Trigonal BaAgAl2 from first principles

This crystal was derived from BaAgZn2 (R-3m) by replacing Zn by Al.

How was it computed?
r2SCAN: meta-GGA DFT (our DFT code), gave the structure
HSE06: hybrid DFT (our DFT code), relaxed for itself
PBEsol: plane-wave DFT (GPAW), relaxed for itself
LDA+SOC: plane-wave DFT (our DFT code), relaxed for itself

Computing times, on virtual CPUs of a shared AMD EPYC server
Method | k-points | One run
r2SCAN (our DFT code) | 10×10×10 | 56 s on 1 CPU
r2SCAN (VASP) | 10×10×10 | not given
PBEsol (GPAW) | 10×10×10 | not given
LDA+SOC (our DFT code) | 10×10×10 | 57 s on 1 CPU
r2SCAN+SOC (our DFT code) | 10×10×10 | 82 s on 1 CPU
MS-PBEl (VASP) | 10×10×10 | not given
HSE06 (our DFT code) | 8×8×8 | 37 s on 4 CPUs
HISS (our DFT code) | 8×8×8 | 41 s on 4 CPUs
One run is the wall time to compute the 4-atom cell from scratch, at fixed geometry with those k-points, plus any analysis of its bands, orbitals and charges, which differs between methods.

The Fermi velocity is from interpolated bands, which at times puts it 10 to 20% too low. HSE06 tends to make a metal's bands too wide and its moments too large, so a GGA is often nearer to measurement. The density of states is a broadened average over interpolated bands, and can be 20% or more from the value at the Fermi level itself.

What does the calculation predict?
Property | Method and value
Formation energy (eV/atom) | r2SCAN gives −0.238, HSE06 gives −0.216, PBEsol gives −0.216, LDA+SOC gives −0.249
Volume per atom (Å³) | r2SCAN gives 27.06, HSE06 gives 27.31, PBEsol gives 26.05, LDA+SOC gives 25.01
Bulk modulus (GPa) | HSE06 gives 42
Density of states at E_F (states/eV per atom) | r2SCAN gives 0.74, HSE06 gives 0.64, PBEsol gives 0.80, LDA+SOC gives 0.80
Shear modulus (GPa) | HSE06 gives 25
Debye temperature from elasticity (K) | HSE06 gives 257
Highest phonon at Γ (cm⁻¹) | HSE06 gives 275
Mean Fermi velocity (10⁵ m/s) | r2SCAN gives 4.4, HSE06 gives 4.7, PBEsol gives 4.1, LDA+SOC gives 4.0

It has no band gap in r2SCAN. It has none in HSE06 or HISS either.

What is known of its stability?
At 0 K, HSE06 finds no imaginary vibration at the zone centre.

Where are the atoms?
Trigonal, R-3m (No. 166, hexagonal axes), with a = 4.480 Å, c = 18.688 Å
Al 6c (0, 0, 0.1982)
Ag 3b (0, 0, 1/2)
Ba 3a (0, 0, 0)